Relaxed structures: YLuSi2O7

The amount of N in YLuSi2O7 was varied, by putting it in place of one O atom (site 3 of 4) in cells of 33, 22 and 11 atoms. In each cell the atoms and the lattice relaxed.

YLuSi2O7 (C2), relaxed in PBE (Quantum ESPRESSO):
{"group": "C2", "cell": {"a": 6.831, "b": 8.928, "c": 4.754, "beta": 102.06}, "sites": [["Lu", "2a", 0, 0.3115, 0], ["O", "2b", 0, 0.9825, 0.5], ["O", "4c", 0.1169, 0.5011, 0.2843], ["O", "4c", 0.2257, 0.153, 0.2224], ["O", "4c", 0.2442, 0.8513, 0.2157], ["Si", "4c", 0.219, 0.9994, 0.411], ["Y", "2a", 0, 0.6964, 0]]}

N substituting for O (site 3 of 4) in YLuSi2O7 (C2), 4.76% N, spin-polarized, relaxed in PBE (Quantum ESPRESSO):
{"group": "C2", "cell": {"a": 12.914, "b": 8.943, "c": 7.437, "beta": 95.15}, "sites": [["Lu", "2a", 0, 0.023, 0], ["Lu", "4c", 0.1644, 0.5214, 0.6664], ["N", "2b", 0, 0.8629, 0.5], ["O", "4c", 0.0002, 0.1811, 0.7778], ["O", "4c", 0.0078, 0.4817, 0.7674], ["O", "4c", 0.0559, 0.8331, 0.1751], ["O", "4c", 0.1092, 0.3318, 0.4945], ["O", "4c", 0.1566, 0.9809, 0.9019], ["O", "4c", 0.1642, 0.6804, 0.8922], ["O", "4c", 0.1687, 0.349, 0.1695], ["O", "4c", 0.1712, 0.6804, 0.4422], ["O", "4c", 0.1825, 0.9811, 0.4306], ["O", "4c", 0.2215, 0.3307, 0.8395], ["Si", "4c", 0.065, 0.3336, 0.2815], ["Si", "4c", 0.1074, 0.8347, 0.385], ["Si", "4c", 0.2304, 0.8331, 0.9494], ["Y", "2a", 0, 0.6373, 0], ["Y", "4c", 0.1642, 0.1353, 0.6639]]}

N substituting for O (site 3 of 4) in YLuSi2O7 (C2), 7.14% N, spin-polarized, relaxed in PBE (Quantum ESPRESSO):
{"group": "C2", "cell": {"a": 10.43, "b": 8.947, "c": 6.862, "beta": 116.81}, "sites": [["Lu", "4c", 0.2474, 0.0613, 0.7456], ["N", "2b", 0, 0.7214, 0.5], ["O", "2a", 0, 0.2349, 0], ["O", "4c", 0.1055, 0.25, 0.7213], ["O", "4c", 0.1087, 0.7533, 0.2284], ["O", "4c", 0.1396, 0.4022, 0.3638], ["O", "4c", 0.1426, 0.903, 0.8724], ["O", "4c", 0.1439, 0.1017, 0.3831], ["O", "4c", 0.1454, 0.6032, 0.9002], ["Si", "4c", 0.0461, 0.2491, 0.2621], ["Si", "4c", 0.0484, 0.7499, 0.7714], ["Y", "4c", 0.2431, 0.4481, 0.7463]]}

N substituting for O (site 3 of 4) in YLuSi2O7 (C2), 14.3% N, spin-polarized, relaxed in PBE (Quantum ESPRESSO):
11
Lattice="0.6616 0.8656 4.6834 -5.658 -0.0089 -0.0635 1.477 -5.4618 -0.0635" pbc="T T T"
Y -0.674 -3.818 -0.063
Lu -3.438 -1.705 -0.063
O -1.949 -0.387 0.929
O 0.269 -1.896 0.966
O -2.381 -3.142 1.27
Si -0.658 -0.855 1.84
N 1.638 -4.9 2.278
Si -2.867 -3.746 2.716
O -1.113 -1.482 3.286
O -1.62 -4.367 3.591
O -3.658 -2.623 3.628
